Relaxed structures: HfZr2TiO8

In HfZr2TiO8, every Ti atom was replaced by Si, Ge or Nb. Each began in the structure of HfZr2TiO8, and the atoms and the lattice relaxed within its symmetry.

HfZr2GeO8 (I-4), relaxed in PBE (VASP):
{"group": "I-4", "cell": {"a": 5.035, "c": 10.563}, "sites": [["Ge", "2d", 0, 0.5, 0.75], ["Hf", "2a", 0, 0, 0], ["O", "8g", 0.1959, 0.6985, 0.0894], ["O", "8g", 0.2137, 0.7164, 0.8391], ["Zr", "2b", 0, 0, 0.5], ["Zr", "2c", 0, 0.5, 0.25]]}

HfZr2NbO8 (I-4), relaxed in PBE (VASP):
{"group": "I-4", "cell": {"a": 5.102, "c": 10.487}, "sites": [["Hf", "2a", 0, 0, 0], ["Nb", "2d", 0, 0.5, 0.75], ["O", "8g", 0.2259, 0.7307, 0.0957], ["O", "8g", 0.2351, 0.2623, 0.6551], ["Zr", "2b", 0, 0, 0.5], ["Zr", "2c", 0, 0.5, 0.25]]}

HfZr2SiO8 (I-4), held on the lattice of HfZr2TiO8, relaxed in PBE (VASP):
{"group": "I-4", "cell": {"a": 5.059, "c": 10.536}, "sites": [["Hf", "2a", 0, 0, 0], ["O", "8g", 0.1875, 0.6907, 0.087], ["O", "8g", 0.2008, 0.7021, 0.8333], ["Si", "2d", 0, 0.5, 0.75], ["Zr", "2b", 0, 0, 0.5], ["Zr", "2c", 0, 0.5, 0.25]]}
